Relaxed structures: TiVO3

In TiVO3, one Ti atom in 8 was replaced by Zr, Sn or Hf. All runs used one cell of 40 atoms, in which the atoms and the lattice relaxed.

Zr substituting for Ti in TiVO3 (R3c), 1 in 8, spin-polarized, relaxed in PBE (VASP):
{"group": "R3", "cell": {"a": 10.1, "c": 14.26}, "sites": [["O", "9b", 0.0022, 0.8411, 0.253], ["O", "9b", 0.0111, 0.3366, 0.5837], ["O", "9b", 0.0119, 0.8379, 0.584], ["O", "9b", 0.012, 0.6765, 0.0846], ["O", "9b", 0.0126, 0.1853, 0.0821], ["O", "9b", 0.1586, 0.0036, 0.7509], ["O", "9b", 0.1631, 0.6742, 0.5846], ["O", "9b", 0.1639, 0.4917, 0.0839], ["Ti", "3a", 0, 0, 0.6545], ["Ti", "9b", 0.1658, 0.8316, 0.4866], ["Ti", "9b", 0.1675, 0.8314, 0.9857], ["V", "3a", 0, 0, 0.3477], ["V", "3a", 0, 0, 0.8451], ["V", "9b", 0.0033, 0.5021, 0.3439], ["V", "9b", 0.1691, 0.341, 0.1781], ["Zr", "3a", 0, 0, 0.1497]]}

Sn substituting for Ti in TiVO3 (R3c), 1 in 8, spin-polarized, relaxed in PBE (VASP):
{"group": "R3", "cell": {"a": 10.123, "c": 14.224}, "sites": [["O", "9b", 0.003, 0.8434, 0.2502], ["O", "9b", 0.0113, 0.3362, 0.5842], ["O", "9b", 0.0127, 0.1855, 0.0832], ["O", "9b", 0.0127, 0.8388, 0.5846], ["O", "9b", 0.014, 0.6767, 0.0841], ["O", "9b", 0.1582, 0.0033, 0.7516], ["O", "9b", 0.1626, 0.6741, 0.585], ["O", "9b", 0.1639, 0.4922, 0.0831], ["Sn", "3a", 0, 0, 0.148], ["Ti", "3a", 0, 0, 0.6554], ["Ti", "9b", 0.1663, 0.8321, 0.4871], ["Ti", "9b", 0.1673, 0.8306, 0.9851], ["V", "3a", 0, 0, 0.3488], ["V", "3a", 0, 0, 0.8459], ["V", "9b", 0.0037, 0.5028, 0.3444], ["V", "9b", 0.17, 0.3452, 0.1782]]}

Hf substituting for Ti in TiVO3 (R3c), 1 in 8, spin-polarized, relaxed in PBE (VASP):
{"group": "R3", "cell": {"a": 10.095, "c": 14.252}, "sites": [["Hf", "3a", 0, 0, 0.1501], ["O", "9b", 0.0013, 0.8422, 0.2516], ["O", "9b", 0.0108, 0.3364, 0.5839], ["O", "9b", 0.0121, 0.8381, 0.5842], ["O", "9b", 0.0124, 0.6761, 0.0843], ["O", "9b", 0.0129, 0.1829, 0.0825], ["O", "9b", 0.1585, 0.0032, 0.7511], ["O", "9b", 0.163, 0.6742, 0.5845], ["O", "9b", 0.1637, 0.4915, 0.0837], ["Ti", "3a", 0, 0, 0.6548], ["Ti", "9b", 0.1662, 0.832, 0.4869], ["Ti", "9b", 0.1674, 0.8312, 0.9858], ["V", "3a", 0, 0, 0.348], ["V", "3a", 0, 0, 0.8451], ["V", "9b", 0.003, 0.502, 0.344], ["V", "9b", 0.1695, 0.3416, 0.1781]]}
